W3MoSe3S3Te2 (Pm)

This crystal was built from W3MoS6Te2 (Pm; itself made from WS2 by substitution) by replacing 50% of the S by Se in an ordered pattern.

How was it computed?
VASP relaxed the cell in r2SCAN+D3(BJ), with PBE PAW potentials (S, Se, Mo_sv, Te, W_sv), a 450 eV cutoff, Gaussian smearing of 0.02 eV. That geometry also served for G0W0@PBE (VASP).

Computing times, on virtual CPUs of a shared server
Method | k-points | One run
r2SCAN+D3(BJ) (VASP) | 4×7×2 | not given
r2SCAN+D3(BJ) (GPAW) | 4×7×2 | 3.6 min on 8 CPUs
HSE06@PBE (GPAW) | 3×4×1 | 2.4 min on 2 CPUs
G0W0@PBE (VASP) | 2×4×1 | not given
One run is the wall time to compute the 12-atom cell from scratch, at fixed geometry with those k-points, plus any analysis of its bands, orbitals and charges, which differs between methods.

The G0W0@PBE gap is rough, as its k-mesh is coarse. Spin-orbit coupling is left out of the properties listed below, though the crystal holds Te and W. The formation energy's elemental references include the S8 molecule.

What does the calculation predict?
Property | r2SCAN+D3(BJ) | G0W0@PBE
Band gap (eV) | 0.64 | 0.90
Formation energy (eV/atom) | −0.614 | n/a
Volume per atom (Å³) | 20.84 | n/a
Harmonic-mean electron mass (m_e) | 0.676 | n/a

In r2SCAN+D3(BJ) the gap is indirect; the valence edge is mainly W d, S p and Mo d; the conduction edge is mainly Mo d and W d. mBJ+SOC in the program VASP has no result, as it failed a test of convergence.

What is known of its stability?
At 0 K, the machine-learned potential PET-OMat-S+D3(BJ) finds no imaginary vibration in a supercell of 24 atoms. Its r2SCAN+D3(BJ) energy of mixing from W3MoS6Te2 and W3MoSe6Te2 in the Pm structure is +15 meV/atom.

Where are the atoms?
Monoclinic, Pm (No. 6), with a = 5.717 Å, b = 3.308 Å, c = 13.223 Å, β = 90.8°
Se 1b (0.837, 1/2, 0.6101), 1b (0.156, 1/2, 0.1409), 1a (0.343, 0, 0.8622)
S 1a (0.664, 0, 0.3795), 1a (0.335, 0, 0.6194), 1b (0.164, 1/2, 0.3826)
Mo 1a (0.321, 0, 0.2676)
Te 1a (0.653, 0, 0.1248), 1b (0.847, 1/2, 0.8762)
W 1b (0.832, 1/2, 0.2688), 1a (0.666, 0, 0.7339), 1b (0.181, 1/2, 0.7341)